Relaxed structures: LuIn3

In LuIn3, every Lu atom was replaced by Li, Mg or La. Each began in the structure of LuIn3, and the atoms and the lattice relaxed within its symmetry.

LiIn3 (Pm-3m), relaxed in LDA (VASP):
{"group": "Pm-3m", "cell": {"a": 4.417}, "sites": [["In", "3c", 0, 0.5, 0.5], ["Li", "1a", 0, 0, 0]]}

MgIn3 (Pm-3m), relaxed in LDA (VASP):
{"group": "Pm-3m", "cell": {"a": 4.51}, "sites": [["In", "3c", 0, 0.5, 0.5], ["Mg", "1a", 0, 0, 0]]}

LaIn3 (Pm-3m), relaxed in LDA (VASP):
{"group": "Pm-3m", "cell": {"a": 4.656}, "sites": [["In", "3c", 0, 0.5, 0.5], ["La", "1a", 0, 0, 0]]}

LaIn3 (Pm-3m), held on the lattice of LuIn3, relaxed in LDA (VASP):
{"group": "Pm-3m", "cell": {"a": 4.468}, "sites": [["In", "3c", 0, 0.5, 0.5], ["La", "1a", 0, 0, 0]]}
